Relaxed structures: Pd5AgSi

In Pd5AgSi, one Ag atom in 4 was replaced by Mg, Cd or Pb. All runs used one cell of 28 atoms, in which the atoms and the lattice relaxed.

Pd5AgSi (P4/mmm), relaxed in HISS:
{"group": "P4/mmm", "cell": {"a": 3.961, "c": 6.864}, "sites": [["Ag", "1c", 0.5, 0.5, 0], ["Pd", "1a", 0, 0, 0], ["Pd", "4i", 0, 0.5, 0.2993], ["Si", "1b", 0, 0, 0.5]]}

Mg substituting for Ag in Pd5AgSi (P4/mmm), 1 in 4, relaxed in r2SCAN:
{"group": "I4/mmm", "cell": {"a": 7.917, "c": 13.731}, "sites": [["Ag", "2a", 0, 0, 0], ["Ag", "4c", 0, 0.5, 0], ["Mg", "2b", 0, 0, 0.5], ["Pd", "8h", 0.2471, 0.2471, 0.5], ["Pd", "16n", 0, 0.2497, 0.1477], ["Pd", "16n", 0, 0.2508, 0.3518], ["Si", "8f", 0.25, 0.25, 0.25]]}

Mg substituting for Ag in Pd5AgSi (P4/mmm), 1 in 4, relaxed in PBEsol:
{"group": "I4/mmm", "cell": {"a": 7.86, "c": 13.634}, "sites": [["Ag", "2a", 0, 0, 0], ["Ag", "4c", 0, 0.5, 0], ["Mg", "2b", 0, 0, 0.5], ["Pd", "8h", 0.2479, 0.2479, 0.5], ["Pd", "16n", 0, 0.2495, 0.147], ["Pd", "16n", 0, 0.2513, 0.3524], ["Si", "8f", 0.25, 0.25, 0.25]]}

Mg substituting for Ag in Pd5AgSi (P4/mmm), 1 in 4, relaxed in HSE06:
{"group": "I4/mmm", "cell": {"a": 7.925, "c": 13.732}, "sites": [["Ag", "2b", 0, 0, 0.5], ["Ag", "4c", 0, 0.5, 0], ["Mg", "2a", 0, 0, 0], ["Pd", "8h", 0.2463, 0.2463, 0], ["Pd", "16n", 0, 0.2498, 0.3514], ["Pd", "16n", 0, 0.2505, 0.1491], ["Si", "8f", 0.25, 0.25, 0.25]]}

Mg substituting for Ag in Pd5AgSi (P4/mmm), 1 in 4, relaxed in HISS:
{"group": "I4/mmm", "cell": {"a": 7.91, "c": 13.743}, "sites": [["Ag", "2a", 0, 0, 0], ["Ag", "4c", 0, 0.5, 0], ["Mg", "2b", 0, 0, 0.5], ["Pd", "8h", 0.246, 0.246, 0.5], ["Pd", "16n", 0, 0.2499, 0.1491], ["Pd", "16n", 0, 0.2504, 0.3505], ["Si", "8f", 0.25, 0.25, 0.25]]}

Cd substituting for Ag in Pd5AgSi (P4/mmm), 1 in 4, relaxed in r2SCAN:
{"group": "I4/mmm", "cell": {"a": 7.919, "c": 13.802}, "sites": [["Ag", "2a", 0, 0, 0], ["Ag", "4c", 0, 0.5, 0], ["Cd", "2b", 0, 0, 0.5], ["Pd", "8h", 0.25, 0.25, 0], ["Pd", "16n", 0, 0.2495, 0.1483], ["Pd", "16n", 0, 0.2518, 0.3513], ["Si", "8f", 0.25, 0.25, 0.25]]}

Cd substituting for Ag in Pd5AgSi (P4/mmm), 1 in 4, relaxed in PBEsol:
{"group": "I4/mmm", "cell": {"a": 7.865, "c": 13.676}, "sites": [["Ag", "2a", 0, 0, 0], ["Ag", "4c", 0, 0.5, 0], ["Cd", "2b", 0, 0, 0.5], ["Pd", "8h", 0.2497, 0.2497, 0], ["Pd", "16n", 0, 0.2493, 0.1475], ["Pd", "16n", 0, 0.2521, 0.352], ["Si", "8f", 0.25, 0.25, 0.25]]}

Cd substituting for Ag in Pd5AgSi (P4/mmm), 1 in 4, relaxed in HSE06:
{"group": "I4/mmm", "cell": {"a": 7.928, "c": 13.802}, "sites": [["Ag", "2a", 0, 0, 0], ["Ag", "4c", 0, 0.5, 0], ["Cd", "2b", 0, 0, 0.5], ["Pd", "8h", 0.2496, 0.2496, 0.5], ["Pd", "16n", 0, 0.2495, 0.1493], ["Pd", "16n", 0, 0.2515, 0.3504], ["Si", "8f", 0.25, 0.25, 0.25]]}

Cd substituting for Ag in Pd5AgSi (P4/mmm), 1 in 4, relaxed in HISS:
{"group": "I4/mmm", "cell": {"a": 7.916, "c": 13.799}, "sites": [["Ag", "2a", 0, 0, 0], ["Ag", "4c", 0, 0.5, 0], ["Cd", "2b", 0, 0, 0.5], ["Pd", "8h", 0.2494, 0.2494, 0.5], ["Pd", "16n", 0, 0.2497, 0.1497], ["Pd", "16n", 0, 0.2512, 0.3501], ["Si", "8f", 0.25, 0.25, 0.25]]}

Pb substituting for Ag in Pd5AgSi (P4/mmm), 1 in 4, relaxed in r2SCAN:
{"group": "I4/mmm", "cell": {"a": 7.93, "c": 13.876}, "sites": [["Ag", "2a", 0, 0, 0], ["Ag", "4c", 0, 0.5, 0], ["Pb", "2b", 0, 0, 0.5], ["Pd", "8h", 0.249, 0.249, 0], ["Pd", "16n", 0, 0.2484, 0.1486], ["Pd", "16n", 0, 0.2538, 0.3505], ["Si", "8f", 0.25, 0.25, 0.25]]}

Pb substituting for Ag in Pd5AgSi (P4/mmm), 1 in 4, relaxed in PBEsol:
{"group": "I4/mmm", "cell": {"a": 7.879, "c": 13.738}, "sites": [["Ag", "2a", 0, 0, 0], ["Ag", "4c", 0, 0.5, 0], ["Pb", "2b", 0, 0, 0.5], ["Pd", "8h", 0.2486, 0.2486, 0], ["Pd", "16n", 0, 0.2482, 0.1477], ["Pd", "16n", 0, 0.2542, 0.3511], ["Si", "8f", 0.25, 0.25, 0.25]]}

Pb substituting for Ag in Pd5AgSi (P4/mmm), 1 in 4, relaxed in HSE06:
{"group": "I4/mmm", "cell": {"a": 7.927, "c": 13.895}, "sites": [["Ag", "2b", 0, 0, 0.5], ["Ag", "4c", 0, 0.5, 0], ["Pb", "2a", 0, 0, 0], ["Pd", "8h", 0.2497, 0.2497, 0], ["Pd", "16n", 0, 0.2487, 0.3505], ["Pd", "16n", 0, 0.2529, 0.1502], ["Si", "8f", 0.25, 0.25, 0.25]]}

Pb substituting for Ag in Pd5AgSi (P4/mmm), 1 in 4, relaxed in HISS:
{"group": "I4/mmm", "cell": {"a": 7.911, "c": 13.897}, "sites": [["Ag", "2a", 0, 0, 0], ["Ag", "4c", 0, 0.5, 0], ["Pb", "2b", 0, 0, 0.5], ["Pd", "8h", 0.2491, 0.2491, 0.5], ["Pd", "16n", 0, 0.249, 0.15], ["Pd", "16n", 0, 0.2523, 0.3495], ["Si", "8f", 0.25, 0.25, 0.25]]}
